Relaxed structures: LiNbO3

In LiNbO3, one Nb atom in 8 was replaced by As, Se or La. All runs used one cell of 40 atoms, in which the atoms and the lattice relaxed.

As substituting for Nb in LiNbO3 (R3c), 1 in 8, relaxed in HSE06:
{"group": "R3", "cell": {"a": 10.192, "c": 13.675}, "sites": [["As", "3a", 0, 0, 0.7859], ["Li", "3a", 0, 0, 0.5005], ["Li", "3a", 0, 0, 0.9971], ["Li", "9b", 0.0089, 0.5062, 0.4985], ["Li", "9b", 0.1701, 0.828, 0.3396], ["Nb", "3a", 0, 0, 0.281], ["Nb", "9b", 0.0011, 0.5003, 0.2831], ["Nb", "9b", 0.1659, 0.8324, 0.116], ["O", "9b", 0.0192, 0.1704, 0.2173], ["O", "9b", 0.0224, 0.3542, 0.715], ["O", "9b", 0.0259, 0.6747, 0.2224], ["O", "9b", 0.0261, 0.8619, 0.7229], ["O", "9b", 0.1474, 0.4768, 0.2171], ["O", "9b", 0.1488, 0.6749, 0.7195], ["O", "9b", 0.1574, 0.0257, 0.8788], ["O", "9b", 0.1614, 0.146, 0.3863]]}

As substituting for Nb in LiNbO3 (R3c), 1 in 8, relaxed in PBEsol:
{"group": "R3", "cell": {"a": 10.205, "c": 13.667}, "sites": [["As", "3a", 0, 0, 0.7862], ["Li", "3a", 0, 0, 0.5006], ["Li", "3a", 0, 0, 0.998], ["Li", "9b", 0.0075, 0.5052, 0.4995], ["Li", "9b", 0.1696, 0.8287, 0.3389], ["Nb", "3a", 0, 0, 0.282], ["Nb", "9b", 0.0016, 0.5006, 0.2842], ["Nb", "9b", 0.1657, 0.832, 0.117], ["O", "9b", 0.0189, 0.171, 0.2171], ["O", "9b", 0.0216, 0.3535, 0.7146], ["O", "9b", 0.0251, 0.6753, 0.2221], ["O", "9b", 0.0255, 0.8603, 0.7218], ["O", "9b", 0.1488, 0.4773, 0.2168], ["O", "9b", 0.15, 0.6756, 0.7195], ["O", "9b", 0.1579, 0.0247, 0.8786], ["O", "9b", 0.1607, 0.1464, 0.3858]]}

As substituting for Nb in LiNbO3 (R3c), 1 in 8, relaxed in r2SCAN:
{"group": "R3", "cell": {"a": 10.205, "c": 13.721}, "sites": [["As", "3a", 0, 0, 0.7854], ["Li", "3a", 0, 0, 0.5003], ["Li", "3a", 0, 0, 0.9968], ["Li", "9b", 0.0085, 0.5059, 0.4985], ["Li", "9b", 0.1699, 0.8283, 0.3387], ["Nb", "3a", 0, 0, 0.2812], ["Nb", "9b", 0.0011, 0.5002, 0.2832], ["Nb", "9b", 0.1658, 0.8322, 0.1162], ["O", "9b", 0.0178, 0.1708, 0.2175], ["O", "9b", 0.0209, 0.3525, 0.7151], ["O", "9b", 0.0244, 0.6751, 0.2226], ["O", "9b", 0.0246, 0.8604, 0.7229], ["O", "9b", 0.1495, 0.4782, 0.2174], ["O", "9b", 0.1505, 0.6754, 0.7196], ["O", "9b", 0.1573, 0.0239, 0.8789], ["O", "9b", 0.161, 0.1474, 0.3863]]}

Se substituting for Nb in LiNbO3 (R3c), 1 in 8, spin-polarized, relaxed in HSE06:
{"group": "R3", "cell": {"a": 10.251, "c": 13.904}, "sites": [["Li", "3a", 0, 0, 0.5028], ["Li", "3a", 0, 0, 0.99], ["Li", "9b", 0.0012, 0.4983, 0.9995], ["Li", "9b", 0.1656, 0.8314, 0.8343], ["Nb", "3a", 0, 0, 0.2822], ["Nb", "9b", 0.1643, 0.3377, 0.6144], ["Nb", "9b", 0.1664, 0.8313, 0.1166], ["O", "9b", 0.0133, 0.857, 0.7185], ["O", "9b", 0.0235, 0.6685, 0.2194], ["O", "9b", 0.0238, 0.3522, 0.7208], ["O", "9b", 0.0254, 0.1718, 0.2192], ["O", "9b", 0.1434, 0.675, 0.72], ["O", "9b", 0.1495, 0.4758, 0.2196], ["O", "9b", 0.1615, 0.1429, 0.3856], ["O", "9b", 0.1653, 0.0114, 0.8889], ["Se", "3a", 0, 0, 0.7686]]}

Se substituting for Nb in LiNbO3 (R3c), 1 in 8, spin-polarized, relaxed in PBEsol:
{"group": "R3", "cell": {"a": 10.25, "c": 13.866}, "sites": [["Li", "3a", 0, 0, 0.5023], ["Li", "3a", 0, 0, 0.9921], ["Li", "9b", 0.0003, 0.4986, 0.0006], ["Li", "9b", 0.1649, 0.8315, 0.8336], ["Nb", "3a", 0, 0, 0.2828], ["Nb", "9b", 0.1641, 0.3362, 0.6155], ["Nb", "9b", 0.1665, 0.8316, 0.1173], ["O", "9b", 0.0148, 0.8554, 0.7184], ["O", "9b", 0.0228, 0.351, 0.7198], ["O", "9b", 0.0234, 0.6699, 0.2194], ["O", "9b", 0.0242, 0.1722, 0.2185], ["O", "9b", 0.1451, 0.6754, 0.7197], ["O", "9b", 0.1509, 0.4769, 0.2189], ["O", "9b", 0.1609, 0.1437, 0.3852], ["O", "9b", 0.1646, 0.0115, 0.888], ["Se", "3a", 0, 0, 0.7722]]}

Se substituting for Nb in LiNbO3 (R3c), 1 in 8, spin-polarized, relaxed in r2SCAN:
{"group": "R3", "cell": {"a": 10.259, "c": 13.95}, "sites": [["Li", "3a", 0, 0, 0.5022], ["Li", "3a", 0, 0, 0.9903], ["Li", "9b", 0.0011, 0.4985, 0.9991], ["Li", "9b", 0.1654, 0.8314, 0.8336], ["Nb", "3a", 0, 0, 0.2823], ["Nb", "9b", 0.1642, 0.3373, 0.6146], ["Nb", "9b", 0.1667, 0.8315, 0.1167], ["O", "9b", 0.0125, 0.8553, 0.7182], ["O", "9b", 0.0221, 0.3501, 0.7209], ["O", "9b", 0.0222, 0.6691, 0.2195], ["O", "9b", 0.0239, 0.1722, 0.2192], ["O", "9b", 0.1453, 0.6754, 0.7202], ["O", "9b", 0.1514, 0.4773, 0.2196], ["O", "9b", 0.161, 0.1445, 0.3857], ["O", "9b", 0.1649, 0.0093, 0.8896], ["Se", "3a", 0, 0, 0.7687]]}

La substituting for Nb in LiNbO3 (R3c), 1 in 8, spin-polarized, relaxed in HSE06:
40
Lattice="5.1794 -3.0093 4.7026 -0.0231 6.0348 4.7388 -5.1788 -2.9821 4.7193" pbc="T T T"
Li -2.483 -1.454 2.404
Li 0.029 2.951 2.52
O 0.573 -1.528 3.079
O -1.636 0.326 3.079
O 1.042 1.3 3.13
Nb -0.016 -0.028 3.964
Li 2.454 1.444 4.629
Li -0.167 -2.938 4.726
Li -2.478 1.505 4.677
O -1.013 -1.196 5.4
O 4.173 -1.186 5.408
O 1.492 -0.193 5.444
O 1.925 -2.978 5.493
O -3.328 -2.903 5.451
O -3.625 -0.048 5.522
O -0.615 1.474 5.452
O -1.074 4.301 5.496
O 1.596 3.209 5.568
Nb 2.516 -1.473 6.341
Nb -2.666 -1.441 6.308
Nb 0 2.914 6.418
Li -2.569 -4.426 6.978
Li -0.071 -0.038 7.002
O -1.582 -2.78 7.64
O 3.227 0.061 7.717
O -1.597 2.845 7.806
O 0.786 -4.474 7.907
O 1.003 -1.563 7.877
O -1.927 -0.047 7.88
O 0.879 1.704 7.873
O 3.542 2.951 7.978
O -4.275 1.631 8.063
Nb -0.019 -2.99 8.604
Nb 2.602 1.533 8.641
Nb -2.524 1.504 8.739
Li -5.114 3.043 9.34
O -0.947 -1.955 10.129
O 2.199 0.319 10.2
O -1.248 1.576 10.163
La 0.065 -0.038 11.006

La substituting for Nb in LiNbO3 (R3c), 1 in 8, spin-polarized, relaxed in PBEsol:
40
Lattice="5.1905 -3.0224 4.6936 -0.004 5.9924 4.6647 -5.1715 -3.0068 4.6826" pbc="T T T"
Li -2.517 -1.453 2.404
Li -0.009 2.969 2.353
O 0.597 -1.574 3.065
O -1.635 0.274 3.059
O 1.051 1.292 3.092
Nb 0.007 -0.03 3.952
Li 2.517 1.443 4.648
Li -2.481 1.454 4.612
Li -0.067 -2.937 4.708
O -3.319 -2.957 5.394
O 4.207 -1.376 5.366
O -0.983 -1.246 5.372
O 1.543 -0.244 5.378
O -0.596 1.411 5.396
O -1.01 4.254 5.375
O 1.9 -3.084 5.459
O -3.614 -0.093 5.478
O 1.636 3.179 5.477
Nb -2.635 -1.486 6.277
Nb 2.592 -1.541 6.273
Nb 0.008 2.909 6.337
Li -2.605 -4.492 7.008
Li -0.014 -0.07 6.953
O -1.602 -2.832 7.618
O 3.24 -0.014 7.624
O -1.591 2.807 7.704
O 1.023 -1.615 7.815
O -1.907 -0.082 7.805
O 0.883 1.632 7.793
O 0.811 -4.509 7.925
O -4.283 1.586 7.939
O 3.537 2.903 7.875
Nb -0.012 -2.969 8.621
Nb 2.603 1.474 8.57
Nb -2.547 1.478 8.651
Li 0.048 -5.97 9.29
O -0.837 -1.876 10.049
O 2.219 0.214 10.118
O -1.233 1.595 10.098
La 0.092 -0.022 10.903

La substituting for Nb in LiNbO3 (R3c), 1 in 8, spin-polarized, relaxed in r2SCAN:
40
Lattice="5.1878 -3.0131 4.7057 -0.019 6.019 4.7223 -5.1875 -2.991 4.7196" pbc="T T T"
Li -2.508 -1.463 2.411
Li 0.024 2.96 2.482
O 0.609 -1.542 3.085
O -1.655 0.29 3.078
O 1.031 1.314 3.123
Nb -0.016 -0.026 3.96
Li 2.469 1.45 4.626
Li -0.132 -2.942 4.723
Li -2.483 1.49 4.672
O -3.35 -2.922 5.446
O -0.999 -1.223 5.404
O 4.19 -1.242 5.405
O 1.509 -0.189 5.442
O -0.627 1.454 5.445
O 1.908 -3.001 5.49
O -3.625 -0.048 5.514
O -1.031 4.313 5.466
O 1.628 3.177 5.552
Nb -2.664 -1.454 6.306
Nb 2.522 -1.482 6.342
Nb 0.002 2.924 6.394
Li -0.07 -0.032 7.001
O -1.612 -2.801 7.658
O 3.241 0.02 7.723
O -1.592 2.85 7.792
O 0.788 -4.494 7.903
O 0.99 -1.562 7.88
O -1.913 -0.065 7.881
O 0.875 1.665 7.868
O -4.286 1.611 8.034
O 3.544 2.942 7.95
Nb -0.024 -3.001 8.606
Nb 2.602 1.518 8.632
Nb -2.53 1.503 8.729
O -0.947 -1.99 10.154
O 2.211 0.289 10.204
O -1.241 1.586 10.161
La 0.061 -0.06 10.955
Li -2.6 1.567 11.72
Li 0.053 0.001 14.017
